Trigonal LuYSc2O6 from first principles

LuYSc2O6 was built from LaYSc2O6 (R32; itself made from LaAlO3 by substitution) by replacing La by Lu.

Structure relaxed by r2SCAN in the program VASP. Also run on that structure: the hybrid HSE06 (VASP). Relaxed separately: PBE (VASP) and the machine-learned potential SevenNet-l3i5+D3(BJ).

Computing times, on virtual CPUs of a shared server
Method | k-points | One run
r2SCAN (VASP) | 6×6×6 | not given
r2SCAN (GPAW) | 6×6×6 | 13 min on 8 CPUs
PBE (VASP) | 6×6×6 | not given
SCAN (VASP) | 6×6×6 | not given
HSE06 (VASP) | 3×3×3 | not given
SevenNet-l3i5+D3(BJ) | n/a | under 1 s on 1 CPU
One run is the wall time to compute the 10-atom cell from scratch, at fixed geometry with those k-points, plus any analysis of its bands, orbitals and charges, which differs between methods.

A machine-learned potential finds that this structure, once disturbed, distorts and gains at least 70 meV per atom.

data_LuYSc2O6
_symmetry_space_group_name_H-M 'R32'
_symmetry_Int_Tables_number 155
_cell_length_a 5.627
_cell_length_b 5.627
_cell_length_c 13.587
_cell_angle_alpha 90
_cell_angle_beta 90
_cell_angle_gamma 120
loop_
_atom_site_label
_atom_site_fract_x
_atom_site_fract_y
_atom_site_fract_z
O1 0 0.387 0
O2 0 0.6189 0.5
Sc1 0 0 0.2498
Y1 0 0 0
Lu1 0 0 0.5

Y has 3 O at 2.18 Å; Lu has 3 O at 2.14 Å; Sc has 6 O at 2.08 to 2.09 Å.

Property | Method and value
Band gap (eV) | r2SCAN gives 4.20, HSE06 gives 5.19, PBE gives 3.53
Formation energy (eV/atom) | r2SCAN gives −3.764, PBE gives −3.424, SevenNet-l3i5+D3(BJ) gives −3.544
Volume per atom (Å³) | r2SCAN gives 12.42, PBE gives 12.67, SevenNet-l3i5+D3(BJ) gives 12.37
Harmonic-mean electron mass (m_e) | r2SCAN gives 0.587, PBE gives 0.539
Harmonic-mean hole mass (m_e) | r2SCAN gives 0.79, PBE gives 0.77

In r2SCAN the gap is direct; the valence edge is mainly O p.

At 0 K, SevenNet-l3i5+D3(BJ) finds it unstable, with imaginary vibration at the zone centre (down to 173i cm⁻¹).